Relaxed structures: V2O5

In V2O5, one O atom in 20 (3-fold site) was replaced by N, Cl or As. All runs used one cell of 28 atoms, in which the atoms and the lattice relaxed.

V2O5 (C2/m), relaxed in r2SCAN:
{"group": "C2/m", "cell": {"a": 11.46, "b": 3.545, "c": 4.395, "beta": 90.1}, "sites": [["O", "2a", 0, 0, 0], ["O", "4i", 0.1456, 0, 0.4688], ["O", "4i", 0.1814, 0.5, 0.0035], ["V", "4i", 0.1483, 0, 0.1108]]}

V2O5 (C2/m), relaxed in PBEsol:
{"group": "C2/m", "cell": {"a": 11.451, "b": 3.541, "c": 4.397, "beta": 90.19}, "sites": [["O", "2a", 0, 0, 0], ["O", "4i", 0.1458, 0, 0.469], ["O", "4i", 0.1816, 0.5, 0.0041], ["V", "4i", 0.1485, 0, 0.11]]}

V2O5 (C2/m), relaxed in r2SCAN+rVV10:
{"group": "C2/m", "cell": {"a": 11.509, "b": 3.539, "c": 4.241, "beta": 90.4}, "sites": [["O", "2a", 0, 0, 0], ["O", "4i", 0.1467, 0, 0.481], ["O", "4i", 0.1814, 0.5, 0.0012], ["V", "4i", 0.1483, 0, 0.1091]]}

V2O5 (C2/m), relaxed in r2SCANh:
{"group": "C2/m", "cell": {"a": 11.379, "b": 3.539, "c": 4.427, "beta": 90.08}, "sites": [["O", "2a", 0, 0, 0], ["O", "4i", 0.1454, 0, 0.5359], ["O", "4i", 0.1815, 0.5, 0.9951], ["V", "4i", 0.1485, 0, 0.8887]]}

V2O5 (started in C2/m), relaxed in HSE06 (doubtful: it relaxed to a cell whose proportions differ from the given one's by over 8%):
{"group": "P-1", "cell": {"a": 3.553, "b": 4.847, "c": 5.89, "alpha": 91.35, "beta": 107.55, "gamma": 90.0}, "sites": [["O", "1a", 0, 0, 0], ["O", "2i", 0.1421, 0.5706, 0.2838], ["O", "2i", 0.3183, 0.0105, 0.6366], ["V", "2i", 0.1483, 0.8903, 0.2964]]}

N substituting for O (3-fold site) in V2O5 (C2/m), 1 in 20, spin-polarized, relaxed in r2SCAN:
28
Lattice="-5.747 1.7868 -4.3083 5.7894 -1.7875 -4.2785 -5.7675 -5.3594 -0.0153" pbc="T T T"
O -4.011 -5.352 -6.592
O -4.065 -1.786 -6.57
O -1.676 -3.595 -6.35
O -1.658 0.012 -6.308
V -1.695 -3.591 -4.77
V 4.075 -1.771 -4.772
V -7.434 -1.727 -4.765
V -1.662 -0.057 -4.731
N -7.824 -3.571 -4.382
O -2.075 -5.36 -4.305
O -3.671 -3.589 -4.279
O 0.008 -3.567 -4.312
O 3.685 -3.531 -4.293
O -9.425 -1.761 -4.314
O -5.738 -1.75 -4.291
O -2.084 -1.832 -4.291
O 2.11 -1.774 -4.272
O -3.65 -0.023 -4.282
O 0.039 -0.049 -4.264
V -9.806 -3.571 -3.889
V -4.025 -5.364 -3.808
V 1.72 -3.567 -3.837
V -4.031 -1.792 -3.822
O -4.045 -5.364 -2.229
O -4.064 -1.793 -2.247
O -1.7 0.031 -2.077
O -1.681 -3.593 -2.034
O -0.02 0.006 -0.036

N substituting for O (3-fold site) in V2O5 (C2/m), 1 in 20, spin-polarized, relaxed in PBEsol:
28
Lattice="-5.7571 1.7851 -4.2219 5.8135 -1.7858 -4.2111 -5.7841 -5.3526 -0.0057" pbc="T T T"
O -4.003 -5.345 -6.457
O -4.063 -1.783 -6.426
O -1.682 -3.591 -6.27
O -1.663 0.041 -6.201
V -1.694 -3.584 -4.68
V 4.092 -1.772 -4.691
V -7.453 -1.74 -4.637
V -1.664 -0.04 -4.615
N -7.834 -3.566 -4.284
O -2.075 -5.354 -4.23
O -3.669 -3.586 -4.199
O 0.012 -3.561 -4.24
O 3.701 -3.526 -4.219
O -9.448 -1.758 -4.225
O -2.084 -1.83 -4.211
O 2.128 -1.771 -4.203
O -5.743 -1.743 -4.199
O 0.052 -0.055 -4.185
O -3.654 -0.024 -4.202
V -9.826 -3.567 -3.829
V 1.731 -3.562 -3.786
V -4.034 -1.792 -3.755
V -4.029 -5.358 -3.74
O -4.047 -5.358 -2.152
O -4.061 -1.793 -2.172
O -1.71 0.031 -2.072
O -1.692 -3.614 -2.002
O -0.023 0.005 -0.037

N substituting for O (3-fold site) in V2O5 (C2/m), 1 in 20, spin-polarized, relaxed in r2SCAN+rVV10:
28
Lattice="-5.7718 1.7856 -4.1378 5.8322 -1.7846 -4.1321 -5.8008 -5.3515 -0.0016" pbc="T T T"
O -4.013 -5.343 -6.291
O -4.065 -1.784 -6.268
O -1.683 -3.598 -6.172
O -1.671 0.03 -6.114
V -1.692 -3.586 -4.584
V 4.112 -1.769 -4.593
V -7.466 -1.725 -4.548
V -1.659 -0.052 -4.533
N -7.857 -3.564 -4.183
O 0.014 -3.556 -4.154
O -2.076 -5.351 -4.133
O -3.683 -3.584 -4.131
O 3.714 -3.524 -4.127
O -9.478 -1.756 -4.141
O -2.087 -1.83 -4.125
O 2.135 -1.771 -4.125
O -5.758 -1.736 -4.124
O 0.054 -0.06 -4.112
O -3.663 -0.022 -4.124
V -4.041 -5.355 -3.672
V -9.856 -3.565 -3.738
V 1.736 -3.562 -3.709
V -4.047 -1.789 -3.69
O -4.052 -5.348 -2.088
O -4.07 -1.794 -2.109
O -1.717 0.033 -2.05
O -1.705 -3.598 -1.992
O -0.023 0.002 -0.033

N substituting for O (3-fold site) in V2O5 (C2/m), 1 in 20, spin-polarized, relaxed in r2SCANh:
28
Lattice="-5.7046 1.7839 -4.3748 5.7319 -1.7847 -4.3248 -5.7178 -5.3516 -0.0255" pbc="T T T"
O -3.984 -5.341 -6.706
O -4.044 -1.789 -6.688
O -1.667 -3.592 -6.401
O -1.648 -0.003 -6.379
V -7.381 -1.719 -4.86
V -1.692 -3.587 -4.835
V 4.03 -1.767 -4.826
V -1.659 -0.063 -4.815
N -7.765 -3.566 -4.468
O -2.066 -5.352 -4.364
O 0.004 -3.564 -4.365
O 3.645 -3.527 -4.351
O -9.347 -1.76 -4.382
O -5.699 -1.753 -4.363
O -2.074 -1.828 -4.357
O -3.648 -3.583 -4.334
O 2.083 -1.772 -4.311
O -3.623 -0.022 -4.337
O 0.026 -0.042 -4.321
V -3.997 -5.356 -3.859
V -9.724 -3.565 -3.944
V 1.702 -3.563 -3.875
V -4.003 -1.79 -3.876
O -4.023 -5.353 -2.293
O -4.042 -1.791 -2.313
O -1.685 0.032 -2.07
O -1.665 -3.573 -2.05
O -5.735 -5.345 -0.058

Cl substituting for O (3-fold site) in V2O5 (C2/m), 1 in 20, spin-polarized, relaxed in r2SCAN:
28
Lattice="-5.6447 1.8095 -4.5287 5.7608 -1.8131 -4.5765 -5.7137 -5.4675 0.0199" pbc="T T T"
O -4.035 -5.379 -7.064
O -3.871 -1.935 -7.07
O -1.6 -0.109 -6.616
O -1.689 -3.652 -6.477
V -7.297 -1.636 -5.245
V 3.988 -1.816 -5.058
V -1.591 -0.251 -5.048
V -1.688 -3.716 -4.915
O -5.554 -1.526 -4.82
O 3.691 -3.578 -4.643
O -9.198 -1.873 -4.585
O 0.1 -0.299 -4.609
O -2.074 -5.489 -4.5
O 0.044 -3.709 -4.535
O -2.079 -1.912 -4.524
O 2.12 -1.853 -4.466
O -3.44 0.132 -4.519
O -3.728 -3.687 -4.431
V 1.768 -3.663 -4.106
V -9.724 -3.603 -4.056
V -3.999 -1.752 -4.069
V -3.961 -5.449 -3.979
Cl -7.117 -3.603 -4.021
O -4.215 -1.719 -2.508
O -4.058 -5.469 -2.407
O -1.707 -3.595 -2.294
O -1.763 -0.02 -2.052
O -5.747 -5.435 -0.024

Cl substituting for O (3-fold site) in V2O5 (C2/m), 1 in 20, spin-polarized, relaxed in PBEsol:
28
Lattice="-5.6096 1.8291 -4.6558 5.7009 -1.8161 -4.6684 -5.6517 -5.4562 0.0157" pbc="T T T"
O -4.078 -5.395 -7.278
O -3.891 -1.911 -7.26
O -1.584 -0.066 -6.755
O -1.663 -3.63 -6.662
V -7.248 -1.59 -5.294
V 3.931 -1.777 -5.188
V -1.588 -0.207 -5.183
V -1.692 -3.686 -5.091
O -5.517 -1.557 -4.917
O 3.661 -3.572 -4.747
O -9.122 -1.857 -4.681
O 0.105 -0.219 -4.716
O -2.03 -5.464 -4.628
O 0.037 -3.698 -4.647
O -3.667 -3.64 -4.557
O -2.003 -1.895 -4.641
O -3.441 0.102 -4.634
O 2.082 -1.851 -4.546
V 1.736 -3.666 -4.175
V -9.647 -3.608 -4.177
V -3.919 -1.784 -4.195
V -3.906 -5.461 -4.068
Cl -7.122 -3.58 -4.098
O -4.13 -1.742 -2.634
O -4.017 -5.454 -2.492
O -1.707 -3.582 -2.209
O -1.786 0.017 -2.096
O -5.685 -5.437 -0.089

Cl substituting for O (3-fold site) in V2O5 (C2/m), 1 in 20, spin-polarized, relaxed in r2SCAN+rVV10:
28
Lattice="-5.6592 1.81 -4.2951 5.7942 -1.8191 -4.3659 -5.7349 -5.4684 0.0273" pbc="T T T"
O -3.991 -5.41 -6.635
O -3.894 -1.902 -6.642
O -1.596 -0.1 -6.385
O -1.686 -3.591 -6.251
V -7.325 -1.625 -4.953
V 4.016 -1.831 -4.81
V -1.592 -0.26 -4.814
V -1.685 -3.71 -4.686
O -5.592 -1.498 -4.52
O 0.026 -7.244 -4.359
O 3.709 -3.581 -4.375
O 0.095 -0.328 -4.376
O -2.087 -5.49 -4.325
O 0.044 -3.728 -4.329
O -9.225 -1.872 -4.333
O -2.09 -1.915 -4.298
O 2.126 -1.858 -4.289
O -3.449 0.124 -4.304
O -3.764 -3.683 -4.235
V 1.769 -3.657 -3.917
V -4.004 -1.755 -3.852
V -3.97 -5.447 -3.804
V -9.752 -3.61 -3.846
Cl -7.118 -3.618 -3.817
O -4.163 -1.741 -2.277
O -4.027 -5.472 -2.223
O -1.708 -3.601 -2.24
O -1.739 -0.096 -2.015
